Relaxed structures from a DFT study of interstitial N in ZrO2 (Pca21)

They can include metastable forms and reference structures, such as a clean host or a free molecule. Learned potentials proposed many of the starting structures, and made any amorphous part.

A periodic cell (NO64Zr32, charge +3), relaxed in r2SCAN:
97
Lattice="10.5722 0 0 5.2861 -10.1442 0 5.2861 0 -10.1948" pbc="T T T"
Zr 10.734 -3.913 -10.191
O 19.879 -9.996 -8.969
O 6.668 -0.012 -8.978
O 14.666 -9.967 -8.91
O 11.989 -5.323 -8.85
O 17.284 -5.312 -8.915
O 9.268 -4.916 -8.904
O 14.644 -4.896 -8.91
O 11.944 -0.289 -8.927
N 10.177 -8.032 -8.714
O 16.697 -7.935 -8.399
O 9.067 -7.42 -8.367
O 13.905 -7.299 -8.371
O 5.98 -2.858 -8.41
O 13.907 -2.169 -8.379
O 11.216 -3.019 -8.284
O 8.603 -2.147 -8.329
O 11.135 -7.83 -7.906
Zr 7.691 -3.856 -7.673
Zr 5.138 -1.173 -7.656
Zr 18.215 -9.136 -7.606
Zr 13.179 -9.028 -7.612
Zr 15.701 -6.258 -7.639
Zr 13.117 -3.861 -7.624
Zr 10.401 -1.256 -7.647
Zr 10.436 -5.816 -7.41
O 14.473 -9.976 -6.376
O 9.19 -9.902 -6.393
O 6.516 -5.252 -6.372
O 14.459 -4.891 -6.36
O 6.527 -0.157 -6.407
O 11.808 -0.196 -6.389
O 9.133 -4.736 -6.313
O 11.861 -5.136 -6.248
O 7.247 -7.947 -5.865
O 7.2 -2.859 -5.85
O 4.6 -2.177 -5.863
O 12.55 -7.948 -5.804
O 15.175 -7.273 -5.83
O 9.893 -7.117 -5.755
O 12.536 -2.825 -5.801
O 9.9 -2.133 -5.752
Zr 16.032 -8.952 -5.077
Zr 10.757 -8.906 -5.112
Zr 8.085 -6.257 -5.063
Zr 13.414 -6.25 -5.053
Zr 5.458 -3.876 -5.092
Zr 8.074 -1.191 -5.106
Zr 13.437 -1.174 -5.088
Zr 10.769 -3.779 -4.97
O 14.624 -9.944 -3.854
O 12.014 -0.183 -3.866
O 9.386 -9.936 -3.824
O 6.722 -5.261 -3.802
O 12.037 -5.242 -3.771
O 9.367 -4.877 -3.792
O 14.676 -4.884 -3.805
O 6.703 -0.177 -3.844
O 11.296 -7.942 -3.284
O 8.635 -7.26 -3.266
O 13.952 -7.255 -3.264
O 6.023 -2.878 -3.27
O 3.389 -2.182 -3.283
O 8.652 -2.218 -3.301
O 6.006 -7.996 -3.241
O 11.33 -2.889 -3.201
Zr 7.823 -8.987 -2.575
Zr 13.04 -8.947 -2.595
Zr 5.159 -6.265 -2.551
Zr 10.413 -6.251 -2.561
Zr 5.149 -1.183 -2.555
Zr 10.393 -1.202 -2.637
Zr 7.776 -3.907 -2.541
Zr 13.113 -3.871 -2.536
O 14.441 -10.011 -1.362
O 1.295 -0.323 -1.373
O 9.174 -9.966 -1.265
O 11.814 -5.276 -1.27
O 3.892 -4.899 -1.271
O 9.161 -4.897 -1.259
O 6.533 -0.19 -1.283
O 6.516 -5.288 -1.238
O 4.538 -7.307 -0.768
O 9.86 -2.195 -0.754
O 7.175 -7.991 -0.711
O 12.526 -7.966 -0.725
O 9.856 -7.281 -0.728
O 1.977 -2.937 -0.661
O 7.207 -2.924 -0.689
O 4.587 -2.205 -0.7
Zr 5.433 -9.118 -0.32
Zr 13.32 -6.206 -0.114
Zr 10.745 -8.976 -0.022
Zr 8.102 -6.278 -0.007
Zr 10.725 -3.885 -0.027
Zr 2.818 -1.193 -0.006
Zr 8.079 -1.231 -0.047

A periodic cell (NO64Zr32, charge +3), relaxed in r2SCAN:
97
Lattice="10.5722 0 0 5.2861 -10.1442 0 5.2861 0 -10.1948" pbc="T T T"
Zr 13.38 -6.308 -10.188
Zr 8.054 -1.303 -10.158
O 11.98 -5.344 -8.952
O 19.893 -9.967 -8.932
O 17.268 -5.245 -8.934
O 14.67 -4.913 -8.932
O 9.326 -4.847 -8.948
O 11.984 -0.256 -8.912
O 6.666 -0.152 -8.918
O 14.389 -9.584 -8.788
O 11.416 -3.029 -8.558
O 6.103 -2.79 -8.504
O 16.524 -8.011 -8.381
O 11.064 -7.875 -8.45
O 13.969 -2.253 -8.444
O 8.847 -2.105 -8.374
O 8.552 -7.213 -8.347
O 13.846 -7.173 -8.244
N 15.039 -9.882 -7.726
Zr 18.34 -8.964 -7.654
Zr 12.629 -8.728 -7.656
Zr 13.117 -3.991 -7.737
Zr 7.769 -3.838 -7.723
Zr 5.117 -1.19 -7.66
Zr 15.72 -6.278 -7.643
Zr 10.333 -6.15 -7.634
Zr 10.842 -1.624 -7.363
O 14.512 -9.483 -6.649
O 6.517 -5.243 -6.404
O 11.797 -5.195 -6.382
O 14.442 -4.874 -6.371
O 9.139 -4.811 -6.373
O 6.467 -0.114 -6.352
O 9.133 -9.936 -6.338
O 11.818 -0.124 -6.277
O 12.304 -2.693 -6.103
O 7.129 -2.856 -6
O 4.502 -2.223 -5.895
O 7.221 -7.911 -5.832
O 12.403 -7.883 -5.795
O 9.844 -7.211 -5.82
O 15.187 -7.226 -5.763
O 9.742 -2.158 -5.718
Zr 5.435 -3.908 -5.157
Zr 8.087 -6.237 -5.114
Zr 13.388 -6.237 -5.116
Zr 13.403 -1.162 -5.08
Zr 10.667 -8.927 -5.039
Zr 16.122 -8.87 -4.962
Zr 10.721 -3.919 -5.047
Zr 7.863 -1.439 -4.812
O 14.607 -10.022 -3.971
O 11.999 -5.252 -3.84
O 6.676 -5.241 -3.84
O 9.35 -4.897 -3.812
O 14.642 -4.87 -3.828
O 12.05 -0.16 -3.765
O 6.673 -0.116 -3.796
O 9.356 -9.976 -3.742
O 6.221 -2.686 -3.552
O 11.37 -2.847 -3.358
O 3.43 -2.259 -3.356
O 8.627 -7.277 -3.27
O 13.944 -7.282 -3.333
O 6.03 -7.98 -3.175
O 11.279 -7.952 -3.225
O 8.716 -2.272 -3.182
Zr 13.081 -8.955 -2.597
Zr 5.092 -6.264 -2.562
Zr 13.078 -3.912 -2.571
Zr 10.457 -1.177 -2.594
Zr 10.406 -6.277 -2.538
Zr 7.776 -3.982 -2.527
Zr 5.127 -1.22 -2.527
Zr 7.83 -8.976 -2.447
O 14.45 -9.977 -1.341
O 6.521 -5.318 -1.307
O 11.792 -5.274 -1.287
O 3.864 -4.93 -1.296
O 9.148 -4.923 -1.262
O 1.23 -0.233 -1.266
O 6.551 -0.222 -1.29
O 9.181 -10.023 -1.129
O 4.535 -7.292 -0.769
O 1.948 -2.909 -0.769
O 7.178 -2.898 -0.834
O 4.542 -2.288 -0.825
O 9.885 -2.201 -0.763
O 12.509 -7.974 -0.742
O 9.851 -7.318 -0.719
O 7.22 -8.015 -0.631
Zr 5.385 -9.01 -0.08
Zr 10.856 -8.968 -0.074
Zr 5.456 -3.959 -0.086
Zr 13.368 -6.255 -0.001
Zr 10.726 -3.9 -0.033
Zr 8.104 -1.236 -0.042

A periodic cell (NO128Zr64, atomic moments summing to 0.7 μB), relaxed in r2SCAN:
193
Lattice="0 10.1442 10.1948 0 10.1442 -10.1948 -10.5722 10.1442 0" pbc="T T T"
O -1.226 10.329 -8.919
O -3.869 15.04 -8.916
O -6.478 15.419 -8.899
O -9.156 20.094 -8.914
O -7.209 18.107 -8.477
O -1.94 13.022 -8.371
Zr -0.166 8.954 -7.658
Zr -2.814 11.319 -7.655
Zr -5.453 14.021 -7.637
Zr -8.038 16.421 -7.642
O -1.435 10.325 -6.37
O -4.038 14.98 -6.372
O -9.386 20.111 -6.351
O -6.723 20.341 -6.403
O -6.741 15.321 -6.34
N -5.743 17.754 -6.344
O -0.685 7.95 -5.821
O -3.34 12.306 -5.806
O -5.992 13.002 -5.803
O -0.704 13.028 -5.841
O -8.558 17.423 -5.8
O -8.633 22.443 -5.798
O -3.307 17.348 -5.736
Zr -2.481 8.945 -5.111
Zr -5.128 11.309 -5.108
Zr -7.791 14.009 -5.083
Zr -2.46 14.017 -5.118
Zr -10.412 16.392 -5.095
O -5.964 18.179 -5.076
Zr -10.446 21.486 -5.092
Zr -5.073 16.261 -4.977
Zr -7.891 19.174 -5.021
O -1.219 5.243 -3.831
O -3.862 9.939 -3.839
O -6.513 10.316 -3.844
O -1.233 10.322 -3.818
O -9.159 15.028 -3.81
O -3.84 14.964 -3.793
O -6.527 15.386 -3.77
O -1.219 15.394 -3.817
O -9.203 20.132 -3.789
O -3.894 20.063 -3.842
O -6.563 20.525 -3.815
O -9.15 25.168 -3.82
O -1.935 7.943 -3.286
O -7.224 13.013 -3.258
O -1.918 13.004 -3.295
O -9.877 17.41 -3.282
O -9.866 22.489 -3.271
O -4.597 12.303 -3.248
O -1.951 18.104 -3.248
O -7.237 23.193 -3.248
O -4.588 17.306 -3.093
O -7.345 18.193 -3.067
Zr -0.172 3.881 -2.552
Zr -2.809 6.239 -2.578
Zr -5.447 8.951 -2.575
Zr -8.103 11.319 -2.566
Zr -2.804 11.315 -2.572
Zr -5.482 19.079 -2.554
Zr -0.184 8.954 -2.542
Zr -5.453 14.005 -2.514
Zr -0.162 14.033 -2.544
Zr -8.111 16.401 -2.513
Zr -2.786 16.397 -2.513
Zr -8.092 21.497 -2.524
O -1.436 5.251 -1.276
O -4.069 9.952 -1.3
O -6.71 10.338 -1.315
O -1.441 10.315 -1.268
O -9.369 15.028 -1.265
O -4.063 15.008 -1.251
O -1.412 15.394 -1.254
O -9.361 20.1 -1.263
O -4.074 20.079 -1.29
O -6.7 20.484 -1.265
O -9.352 25.169 -1.262
O -6.721 15.405 -1.245
O -3.345 7.262 -0.797
O -3.351 12.348 -0.752
O -8.647 27.557 -0.754
O -0.713 2.885 -0.715
O -0.71 7.95 -0.718
O -5.992 7.976 -0.746
O -8.644 12.334 -0.729
O -6.009 13.043 -0.708
O -0.713 13.012 -0.725
O -8.651 17.378 -0.669
O -3.309 17.366 -0.651
O -5.97 18.116 -0.669
O -0.696 18.098 -0.714
O -8.637 22.482 -0.707
O -3.357 22.468 -0.739
O -5.991 23.167 -0.723
Zr -7.789 8.971 -0.053
Zr -5.105 11.355 -0.067
Zr -2.497 3.883 -0.006
Zr -5.112 6.267 -0.029
Zr -2.487 8.93 -0.012
Zr -10.421 11.33 -0.003
Zr -7.787 14.032 0.011
Zr -2.475 14.034 0.003
Zr -10.427 16.392 0.009
Zr -5.117 16.395 0.001
Zr -7.764 19.096 -0.017
Zr -2.48 19.1 -0.004
Zr -10.416 21.466 0.003
Zr -5.124 21.458 -0.012
Zr -7.758 24.183 0.002
Zr -10.391 26.545 0.011
O -3.834 10.02 1.21
O -6.55 10.42 1.199
O -1.242 5.262 1.278
O -1.209 10.322 1.278
O -9.164 15.023 1.281
O -3.858 15.018 1.287
O -6.504 15.399 1.287
O -1.202 15.399 1.285
O -9.144 20.091 1.277
O -3.865 20.091 1.266
O -6.508 20.471 1.273
O -9.115 25.185 1.291
O -4.485 7.35 1.667
O -1.926 7.955 1.837
O -9.867 12.327 1.83
O -4.585 12.329 1.809
O -7.249 13.041 1.847
O -1.932 13.026 1.827
O -9.876 17.385 1.847
O -4.584 17.387 1.849
O -7.236 18.096 1.834
O -1.929 18.096 1.839
O -9.864 22.478 1.826
O -4.578 22.471 1.825
O -7.214 23.164 1.819
O -9.84 27.548 1.845
Zr -5.425 9.065 2.315
Zr -0.168 3.898 2.53
Zr -0.157 8.952 2.546
Zr -8.101 11.325 2.547
Zr -2.792 11.337 2.54
Zr -5.455 14.016 2.544
Zr -2.804 16.389 2.545
Zr -5.457 19.093 2.535
Zr -8.088 21.463 2.535
Zr -2.827 6.262 2.556
Zr -0.146 14.041 2.552
Zr -8.09 16.392 2.551
O -1.408 5.262 3.817
O -4.089 9.913 3.771
O -1.429 10.325 3.821
O -9.351 15.005 3.829
O -4.074 15.004 3.828
O -6.714 15.38 3.834
O -1.433 15.39 3.829
O -9.354 20.096 3.824
O -4.073 20.083 3.813
O -6.716 20.462 3.815
O -9.364 25.196 3.835
O -0.696 7.961 4.388
O -3.362 12.3 4.371
O -6.017 12.969 4.356
O -0.714 13.015 4.366
O -8.636 17.387 4.376
O -3.343 17.385 4.376
O -5.998 18.085 4.367
O -8.649 22.47 4.363
Zr -2.481 8.943 5.084
Zr -5.141 11.276 5.069
Zr -7.772 14.018 5.098
Zr -2.491 14.009 5.086
Zr -10.412 16.389 5.09
Zr -5.128 16.384 5.086
Zr -7.772 19.095 5.084
Zr -10.422 21.455 5.087
O -1.236 10.322 6.369
O -3.864 15.005 6.368
O -6.499 15.39 6.372
O -9.16 20.09 6.369
O -4.59 12.309 6.902
O -1.942 13.013 6.92
O -9.874 17.397 6.919
O -4.585 17.389 6.901
O -7.228 18.089 6.912
O -9.872 22.477 6.906
Zr -0.171 8.949 7.638
Zr -2.824 11.309 7.629
Zr -5.444 14.014 7.638
Zr -8.094 16.39 7.635
O -1.432 10.329 8.919
O -4.069 15.019 8.918
O -6.712 15.406 8.926
O -9.368 20.11 8.916

A periodic cell (NO64Zr32, charge +2, atomic moments summing to 0.8 μB), relaxed in r2SCAN:
97
Lattice="10.5722 0 0 5.2861 -10.1442 0 5.2861 0 -10.1948" pbc="T T T"
O 14.711 -10.04 -9.021
O 20.088 -10.024 -8.956
O 11.94 -5.265 -8.965
O 17.23 -5.321 -8.958
O 14.581 -4.871 -8.974
O 9.294 -4.834 -8.949
O 12.098 -0.122 -8.919
O 7.013 -0.587 -8.675
O 8.68 -7.278 -8.497
O 8.544 -2.205 -8.497
O 11.309 -8.034 -8.437
O 16.548 -7.955 -8.371
O 13.908 -7.242 -8.439
O 11.226 -2.831 -8.448
O 13.89 -2.191 -8.387
O 5.918 -2.984 -8.324
N 7.748 -1.37 -7.783
Zr 10.394 -6.254 -7.71
Zr 15.643 -6.252 -7.708
Zr 13.001 -3.887 -7.694
Zr 10.531 -1.094 -7.667
Zr 18.369 -8.897 -7.645
Zr 7.671 -4.067 -7.642
Zr 5.029 -1.252 -7.573
Zr 13.078 -8.806 -7.543
O 9.065 -9.991 -6.397
O 14.47 -9.864 -6.387
O 6.488 -5.302 -6.41
O 11.747 -5.224 -6.412
O 9.123 -4.916 -6.413
O 14.41 -4.842 -6.419
O 6.398 -0.07 -6.354
O 11.77 -0.147 -6.356
O 9.8 -2.173 -5.964
O 9.813 -7.284 -5.945
O 15.098 -7.225 -5.879
O 12.458 -2.839 -5.886
O 7.204 -7.932 -5.839
O 12.473 -7.869 -5.849
O 7.198 -2.942 -5.806
O 4.528 -2.169 -5.764
Zr 10.693 -3.84 -5.151
Zr 8.061 -1.16 -5.201
Zr 10.666 -8.92 -5.104
Zr 15.987 -8.896 -5.112
Zr 8.084 -6.247 -5.109
Zr 13.355 -6.171 -5.118
Zr 5.435 -3.881 -5.128
Zr 13.313 -1.165 -5.075
O 9.325 -9.93 -3.875
O 14.609 -9.931 -3.862
O 6.686 -5.235 -3.866
O 11.967 -5.207 -3.855
O 9.342 -4.863 -3.868
O 14.598 -4.822 -3.863
O 6.702 -0.168 -3.859
O 11.959 -0.133 -3.799
O 11.273 -2.813 -3.358
O 8.641 -2.162 -3.364
O 5.978 -7.898 -3.297
O 11.27 -7.92 -3.311
O 8.654 -7.24 -3.326
O 13.917 -7.218 -3.327
O 5.974 -2.874 -3.301
O 3.311 -2.103 -3.212
Zr 7.744 -8.89 -2.592
Zr 13.041 -8.928 -2.609
Zr 5.104 -6.184 -2.62
Zr 10.416 -6.214 -2.58
Zr 7.765 -3.839 -2.607
Zr 13.019 -3.836 -2.583
Zr 5.172 -1.135 -2.637
Zr 10.378 -1.144 -2.587
O 9.197 -9.867 -1.38
O 14.425 -9.904 -1.308
O 6.505 -5.238 -1.324
O 11.78 -5.208 -1.305
O 3.858 -4.834 -1.32
O 9.143 -4.849 -1.329
O 6.513 -0.171 -1.291
O 1.22 -0.157 -1.198
O 7.2 -7.927 -0.764
O 12.504 -7.909 -0.784
O 4.557 -7.194 -0.802
O 1.906 -2.852 -0.752
O 7.219 -2.86 -0.76
O 4.585 -2.168 -0.794
O 9.843 -2.178 -0.788
O 9.857 -7.22 -0.75
Zr 2.903 -1.145 -0.288
Zr 5.372 -8.835 -0.083
Zr 8.083 -6.21 -0.081
Zr 13.351 -6.204 -0.086
Zr 5.454 -3.88 -0.066
Zr 10.758 -8.915 -0.037
Zr 10.695 -3.856 -0.031
Zr 8.111 -1.159 -0.034

A periodic cell (NO64Zr32, charge +3), relaxed in HSE06:
97
Lattice="10.5722 0 0 5.2861 -10.1442 0 5.2861 0 -10.1948" pbc="T T T"
Zr 18.672 -6.288 -10.189
Zr 10.654 -3.847 -10.159
Zr 8.116 -1.186 -10.18
Zr 16.111 -9.114 -10.127
Zr 10.638 -9.012 -10.098
N 14.159 -7.974 -10.049
O 19.918 -10.003 -8.897
O 17.312 -5.259 -8.923
O 11.979 -5.196 -8.868
O 9.365 -4.947 -8.914
O 14.627 -4.866 -8.924
O 6.702 -0.222 -8.901
O 12.015 -0.184 -8.909
O 14.659 -10.082 -8.841
O 13.885 -7.399 -8.801
O 11.3 -7.971 -8.372
O 16.547 -7.954 -8.377
O 8.655 -7.33 -8.406
O 5.996 -2.908 -8.363
O 11.268 -2.862 -8.371
O 8.648 -2.277 -8.432
O 13.91 -2.198 -8.352
Zr 12.978 -9.101 -7.564
Zr 18.32 -8.962 -7.6
Zr 10.392 -6.291 -7.617
Zr 15.777 -6.221 -7.641
Zr 7.78 -3.899 -7.63
Zr 13.026 -3.836 -7.576
Zr 5.093 -1.246 -7.628
Zr 10.39 -1.234 -7.579
O 9.119 -9.98 -6.359
O 6.476 -5.274 -6.371
O 11.766 -5.257 -6.351
O 9.114 -4.935 -6.369
O 14.417 -4.934 -6.392
O 6.471 -0.197 -6.359
O 14.372 -10.011 -6.311
O 11.74 -0.167 -6.347
O 15.069 -7.335 -5.989
O 12.462 -7.941 -5.888
O 7.182 -7.944 -5.809
O 9.825 -7.288 -5.819
O 7.197 -2.894 -5.812
O 12.461 -2.861 -5.826
O 4.535 -2.228 -5.839
O 9.807 -2.238 -5.823
Zr 15.982 -8.955 -5.084
Zr 10.723 -8.947 -5.086
Zr 8.078 -6.274 -5.071
Zr 13.37 -6.271 -5.117
Zr 5.431 -3.891 -5.097
Zr 10.716 -3.889 -5.097
Zr 13.363 -1.19 -5.1
Zr 8.074 -1.22 -5.042
O 9.344 -4.888 -3.851
O 9.333 -9.953 -3.832
O 14.662 -9.974 -3.786
O 11.985 -5.259 -3.823
O 6.696 -5.248 -3.829
O 14.622 -4.903 -3.838
O 6.702 -0.155 -3.811
O 12 -0.195 -3.819
O 6.06 -7.931 -3.261
O 11.288 -7.92 -3.278
O 13.963 -7.311 -3.344
O 6.008 -2.853 -3.299
O 11.273 -2.878 -3.27
O 3.361 -2.198 -3.296
O 8.685 -7.258 -3.226
O 8.648 -2.171 -3.236
Zr 7.81 -9.01 -2.64
Zr 5.094 -6.267 -2.572
Zr 10.454 -6.188 -2.642
Zr 13.048 -3.876 -2.558
Zr 7.736 -3.841 -2.612
Zr 5.111 -1.177 -2.565
Zr 13.058 -8.971 -2.537
Zr 10.436 -1.162 -2.512
O 9.18 -9.973 -1.296
O 11.768 -5.279 -1.269
O 6.463 -5.229 -1.29
O 3.826 -4.923 -1.274
O 9.202 -4.775 -1.347
O 6.533 -0.265 -1.26
O 1.232 -0.017 -1.255
O 14.41 -9.972 -1.244
O 1.928 -2.843 -0.762
O 4.574 -2.198 -0.759
O 12.466 -7.972 -0.739
O 4.66 -7.303 -0.744
O 7.259 -2.988 -0.665
O 9.904 -2.143 -0.679
O 7.674 -7.843 -0.585
O 9.819 -7.135 -0.471
Zr 8.009 -5.763 -0.049
Zr 10.792 -3.849 -0.007
Zr 8.102 -1.242 -0.001

A periodic cell (NO64Zr32, charge +2, net moment 1 μB), relaxed in HSE06:
97
Lattice="10.5722 0 0 5.2861 -10.1442 0 5.2861 0 -10.1948" pbc="T T T"
Zr 10.736 -3.9 -10.183
O 19.895 -10.029 -9.008
O 6.691 -0.012 -8.972
O 14.669 -9.975 -8.91
O 17.307 -5.289 -8.917
O 9.308 -4.93 -8.907
O 14.66 -4.916 -8.912
O 11.962 -0.264 -8.925
O 11.996 -5.311 -8.845
N 10.306 -7.887 -8.692
O 16.699 -7.929 -8.404
O 9.047 -7.472 -8.355
O 13.891 -7.312 -8.374
O 6.003 -2.842 -8.42
O 8.626 -2.173 -8.364
O 13.925 -2.205 -8.39
O 11.251 -2.968 -8.323
Zr 7.711 -3.862 -7.664
Zr 5.134 -1.158 -7.671
Zr 18.252 -9.12 -7.624
Zr 13.158 -9.024 -7.595
O 11.075 -7.99 -7.639
Zr 15.707 -6.262 -7.638
Zr 13.108 -3.867 -7.623
Zr 10.404 -1.242 -7.649
Zr 10.436 -5.903 -7.422
O 14.465 -9.99 -6.378
O 9.181 -9.933 -6.401
O 6.505 -5.242 -6.376
O 14.454 -4.9 -6.366
O 6.541 -0.198 -6.391
O 11.807 -0.185 -6.395
O 11.843 -5.154 -6.269
O 9.139 -4.788 -6.34
O 7.26 -7.944 -5.873
O 15.181 -7.283 -5.855
O 4.593 -2.19 -5.873
O 7.214 -2.871 -5.849
O 12.529 -2.828 -5.816
O 9.885 -2.165 -5.787
O 12.59 -7.978 -5.737
O 9.894 -7.083 -5.633
Zr 16.047 -8.953 -5.087
Zr 10.77 -8.898 -5.129
Zr 13.421 -6.252 -5.057
Zr 5.465 -3.869 -5.093
Zr 8.079 -1.192 -5.097
Zr 13.437 -1.179 -5.09
Zr 8.083 -6.263 -5.045
Zr 10.764 -3.801 -4.992
O 14.651 -9.959 -3.857
O 12.029 -0.17 -3.864
O 9.392 -9.936 -3.834
O 6.727 -5.235 -3.8
O 12.038 -5.231 -3.78
O 9.367 -4.865 -3.788
O 14.679 -4.889 -3.812
O 6.72 -0.157 -3.838
O 6.018 -7.965 -3.289
O 11.288 -7.942 -3.266
O 13.952 -7.258 -3.299
O 6.025 -2.852 -3.288
O 3.391 -2.187 -3.296
O 8.652 -2.216 -3.3
O 8.615 -7.244 -3.225
O 11.33 -2.87 -3.246
Zr 7.805 -8.974 -2.568
Zr 13.038 -8.932 -2.589
Zr 5.145 -6.267 -2.552
Zr 10.402 -6.255 -2.558
Zr 5.145 -1.171 -2.555
Zr 10.39 -1.204 -2.622
Zr 7.77 -3.896 -2.532
Zr 13.095 -3.865 -2.541
O 14.427 -10.017 -1.36
O 1.253 -0.273 -1.359
O 9.15 -9.971 -1.27
O 11.804 -5.265 -1.266
O 3.868 -4.896 -1.275
O 9.145 -4.907 -1.256
O 6.513 -0.175 -1.28
O 6.495 -5.271 -1.239
O 4.485 -7.326 -0.855
O 9.852 -2.216 -0.771
O 7.147 -7.971 -0.718
O 12.504 -7.947 -0.733
O 9.843 -7.288 -0.723
O 1.954 -2.902 -0.705
O 7.2 -2.909 -0.705
O 4.575 -2.209 -0.722
Zr 5.386 -9.085 -0.276
Zr 13.346 -6.211 -0.105
Zr 10.746 -8.966 -0.013
Zr 8.092 -6.285 -0.002
Zr 10.729 -3.885 -0.015
Zr 2.815 -1.186 -0.002
Zr 8.09 -1.22 -0.03

A periodic cell (NO64Zr32, charge +1), relaxed in HSE06:
97
Lattice="10.5722 0 0 5.2861 -10.1442 0 5.2861 0 -10.1948" pbc="T T T"
Zr 10.736 -3.896 -10.173
Zr 8.098 -1.181 -10.191
O 19.913 -10.023 -8.989
O 6.697 -0.033 -8.956
O 14.668 -9.971 -8.909
O 12.039 -5.251 -8.864
O 17.321 -5.288 -8.912
O 9.325 -4.912 -8.922
O 14.679 -4.92 -8.913
O 11.982 -0.243 -8.924
N 10.382 -7.655 -8.761
O 16.68 -7.932 -8.398
O 8.964 -7.484 -8.415
O 13.874 -7.303 -8.367
O 6.014 -2.848 -8.411
O 8.63 -2.175 -8.365
O 13.938 -2.207 -8.393
O 11.268 -2.925 -8.339
Zr 7.745 -3.878 -7.658
Zr 5.145 -1.159 -7.669
Zr 18.29 -9.097 -7.637
Zr 13.121 -9.012 -7.587
O 11.06 -8.053 -7.609
Zr 15.712 -6.264 -7.642
Zr 13.106 -3.868 -7.624
Zr 10.406 -1.225 -7.647
Zr 10.459 -6.021 -7.461
O 9.172 -9.956 -6.39
O 14.456 -9.985 -6.375
O 6.505 -5.248 -6.378
O 14.465 -4.895 -6.37
O 9.137 -4.833 -6.353
O 6.547 -0.232 -6.37
O 11.803 -0.185 -6.388
O 11.864 -5.183 -6.289
O 7.264 -7.945 -5.873
O 15.18 -7.28 -5.859
O 4.59 -2.197 -5.865
O 7.226 -2.885 -5.836
O 12.525 -2.839 -5.814
O 9.881 -2.18 -5.796
O 12.594 -8 -5.714
O 9.892 -7.109 -5.598
Zr 16.048 -8.956 -5.095
Zr 10.768 -8.909 -5.134
Zr 8.088 -6.26 -5.053
Zr 13.419 -6.25 -5.075
Zr 5.47 -3.87 -5.101
Zr 8.085 -1.194 -5.092
Zr 13.426 -1.183 -5.087
Zr 10.759 -3.837 -5.029
O 12.027 -0.17 -3.852
O 14.662 -9.965 -3.847
O 9.388 -9.939 -3.83
O 6.725 -5.232 -3.806
O 12.029 -5.239 -3.788
O 9.366 -4.864 -3.79
O 14.669 -4.885 -3.821
O 6.726 -0.158 -3.827
O 6.02 -7.953 -3.309
O 11.28 -7.949 -3.251
O 13.944 -7.259 -3.322
O 6.019 -2.851 -3.288
O 11.319 -2.875 -3.265
O 3.382 -2.189 -3.288
O 8.65 -2.211 -3.288
O 8.606 -7.239 -3.206
Zr 7.788 -8.968 -2.554
Zr 13.04 -8.925 -2.58
Zr 5.134 -6.264 -2.567
Zr 10.4 -6.259 -2.554
Zr 5.141 -1.17 -2.552
Zr 10.4 -1.205 -2.603
Zr 7.769 -3.894 -2.536
Zr 13.08 -3.872 -2.542
O 9.142 -9.968 -1.267
O 14.414 -10.02 -1.341
O 11.799 -5.263 -1.263
O 3.863 -4.902 -1.28
O 9.139 -4.904 -1.256
O 1.239 -0.253 -1.337
O 6.504 -0.175 -1.274
O 6.484 -5.27 -1.244
O 4.457 -7.346 -0.915
O 9.859 -2.22 -0.761
O 7.142 -7.961 -0.711
O 12.494 -7.944 -0.733
O 9.841 -7.284 -0.714
O 1.952 -2.894 -0.714
O 7.206 -2.901 -0.718
O 4.575 -2.204 -0.721
Zr 5.357 -9.057 -0.222
Zr 13.372 -6.224 -0.079
Zr 10.745 -8.962 -0.009
Zr 8.084 -6.276 -0.002
Zr 10.738 -3.889 -0.007
Zr 8.091 -1.222 -0.022
